Relaxed structures: Ga3AlP4

In Ga3AlP4, every Ga atom was replaced by B or In. Each began in the structure of Ga3AlP4, and the atoms and the lattice relaxed within its symmetry.

Ga3AlP4 (P-4m2), relaxed in WC (GPAW):
{"group": "P-4m2", "cell": {"a": 3.879, "c": 10.939}, "sites": [["Al", "1b", 0.5, 0.5, 0], ["Ga", "1c", 0.5, 0.5, 0.5], ["Ga", "2e", 0, 0, 0.2497], ["P", "2g", 0, 0.5, 0.3749], ["P", "2g", 0, 0.5, 0.8761]]}

Ga3AlP4 (P-4m2), relaxed in LDA (CP2K):
{"group": "P-4m2", "cell": {"a": 3.829, "c": 10.8}, "sites": [["Al", "1b", 0.5, 0.5, 0], ["Ga", "1c", 0.5, 0.5, 0.5], ["Ga", "2e", 0, 0, 0.2506], ["P", "2g", 0, 0.5, 0.3754], ["P", "2g", 0, 0.5, 0.8748]]}

B3AlP4 (P-4m2), relaxed in PBEsol (VASP):
{"group": "P-4m2", "cell": {"a": 3.323, "c": 9.782}, "sites": [["Al", "1b", 0.5, 0.5, 0], ["B", "1c", 0.5, 0.5, 0.5], ["B", "2e", 0, 0, 0.273], ["P", "2g", 0, 0.5, 0.3866], ["P", "2g", 0, 0.5, 0.8385]]}

B3AlP4 (P-4m2), relaxed in WC (GPAW):
{"group": "P-4m2", "cell": {"a": 3.326, "c": 9.784}, "sites": [["Al", "1b", 0.5, 0.5, 0], ["B", "1c", 0.5, 0.5, 0.5], ["B", "2e", 0, 0, 0.273], ["P", "2g", 0, 0.5, 0.3865], ["P", "2g", 0, 0.5, 0.8387]]}

In3AlP4 (P-4m2), relaxed in WC (GPAW):
{"group": "P-4m2", "cell": {"a": 4.08, "c": 11.519}, "sites": [["Al", "1b", 0.5, 0.5, 0], ["In", "1c", 0.5, 0.5, 0.5], ["In", "2e", 0, 0, 0.2406], ["P", "2g", 0, 0.5, 0.3703], ["P", "2g", 0, 0.5, 0.8905]]}

In3AlP4 (P-4m2), relaxed in LDA (CP2K):
{"group": "P-4m2", "cell": {"a": 4.056, "c": 11.456}, "sites": [["Al", "1b", 0.5, 0.5, 0], ["In", "1c", 0.5, 0.5, 0.5], ["In", "2e", 0, 0, 0.2404], ["P", "2g", 0, 0.5, 0.3702], ["P", "2g", 0, 0.5, 0.8909]]}

In3AlP4 (P-4m2), held on the lattice of Ga3AlP4, relaxed in PBEsol (VASP):
{"group": "P-4m2", "cell": {"a": 3.854, "c": 10.876}, "sites": [["Al", "1b", 0.5, 0.5, 0], ["In", "1c", 0.5, 0.5, 0.5], ["In", "2e", 0, 0, 0.2392], ["P", "2g", 0, 0.5, 0.3696], ["P", "2g", 0, 0.5, 0.8924]]}

In3AlP4 (P-4m2), held on the lattice of Ga3AlP4, relaxed in WC (GPAW):
{"group": "P-4m2", "cell": {"a": 3.879, "c": 10.939}, "sites": [["Al", "1b", 0.5, 0.5, 0], ["In", "1c", 0.5, 0.5, 0.5], ["In", "2e", 0, 0, 0.2395], ["P", "2g", 0, 0.5, 0.3698], ["P", "2g", 0, 0.5, 0.892]]}
